Computed properties of Ta2NbMo6 (C2/m)

Ta2NbMo6 was modelled from Ta2WMo6 (C2/m) by replacing W by Nb.

Structure relaxed by r2SCAN in our DFT code. Relaxed separately: the hybrid HSE06 (our DFT code), PBEsol (our DFT code) and the machine-learned potential PET-OMat-S.

Computing times, on virtual CPUs of a shared Intel Xeon server
Method | k-points | One run
r2SCAN (our DFT code) | 8×8×7 | 3.1 min on 2 CPUs
r2SCAN (VASP) | 8×8×7 | not given
PBEsol (our DFT code) | 8×8×7 | 2.1 min on 2 CPUs
TASK (VASP) | 8×8×7 | not given
r2SCAN (our DFT code, second run) | 8×8×7 | 4.3 min on 1 CPU
HSE06 (our DFT code) | 8×8×7 | 2.7 min on 12 CPUs
HSE12s (our DFT code) | 8×8×7 | 2.1 min on 16 CPUs
PET-OMat-S | n/a | under 1 s on 1 CPU
One run is the wall time to compute the 9-atom cell from scratch, at fixed geometry with those k-points, plus any analysis of its bands, orbitals and charges, which differs between methods.

HSE06 tends to make a metal's bands too wide and its moments too large, so a GGA is often nearer to measurement. The density of states is a broadened average over interpolated bands, and can be 20% or more from the value at the Fermi level itself.

data_Ta2NbMo6
_symmetry_space_group_name_H-M 'C2/m'
_symmetry_Int_Tables_number 12
_cell_length_a 13.185
_cell_length_b 4.506
_cell_length_c 5.304
_cell_angle_alpha 90
_cell_angle_beta 111.19
_cell_angle_gamma 90
loop_
_atom_site_label
_atom_site_fract_x
_atom_site_fract_y
_atom_site_fract_z
Mo1 0.2239 0 0.1191
Mo2 0.6668 0 0.3282
Mo3 0.4449 0 0.2242
Ta1 0.114 0 0.5637
Nb1 0 0 0

At 0 K, PET-OMat-S finds no imaginary vibration in a supercell of 72 atoms.

Method | Formation energy (eV/atom) | Volume per atom (Å³) | Bulk modulus (GPa) | Density of states at E_F (states/eV per atom)
r2SCAN | −0.114 | 16.32 | n/a | 0.47
HSE06 | −0.121 | 16.14 | n/a | 0.40
PBEsol | −0.111 | 15.99 | n/a | 0.49
PET-OMat-S | −0.102 | 16.52 | 230 | n/a

It has no band gap in r2SCAN. It has none in HSE06 or HSE12s either.